Relaxed structures: TiCu

A uniaxial stress strained TiCu along [100]. Positive strain is tensile. The atoms and the rest of the lattice relaxed, so that the only stress is the imposed one.

TiCu (P4/nmm), -1.6% uniaxial strain along [100], relaxed in PBE (GPAW):
{"group": "Pmmn", "origin": 2, "cell": {"a": 3.077, "b": 3.144, "c": 5.963}, "sites": [["Cu", "2b", 0.25, 0.75, 0.1103], ["Ti", "2b", 0.25, 0.75, 0.6438]]}

TiCu (P4/nmm), -0.8% uniaxial strain along [100], relaxed in PBE (GPAW):
{"group": "Pmmn", "origin": 2, "cell": {"a": 3.102, "b": 3.135, "c": 5.943}, "sites": [["Cu", "2b", 0.25, 0.75, 0.1105], ["Ti", "2b", 0.25, 0.75, 0.6439]]}

TiCu (P4/nmm), +0.8% uniaxial strain along [100], relaxed in PBE (GPAW):
{"group": "Pmmn", "origin": 2, "cell": {"a": 3.118, "b": 3.152, "c": 5.907}, "sites": [["Cu", "2b", 0.25, 0.75, 0.111], ["Ti", "2b", 0.25, 0.75, 0.6441]]}

TiCu (P4/nmm), +1.6% uniaxial strain along [100], relaxed in PBE (GPAW):
{"group": "Pmmn", "origin": 2, "cell": {"a": 3.109, "b": 3.177, "c": 5.891}, "sites": [["Cu", "2b", 0.25, 0.75, 0.1112], ["Ti", "2b", 0.25, 0.75, 0.6442]]}

TiCu (P4/nmm), +1.6% uniaxial strain along [100], other dimensions held, relaxed in PBE (GPAW):
{"group": "Pmmn", "origin": 2, "cell": {"a": 3.127, "b": 3.177, "c": 5.924}, "sites": [["Cu", "2b", 0.25, 0.75, 0.1111], ["Ti", "2b", 0.25, 0.75, 0.6441]]}
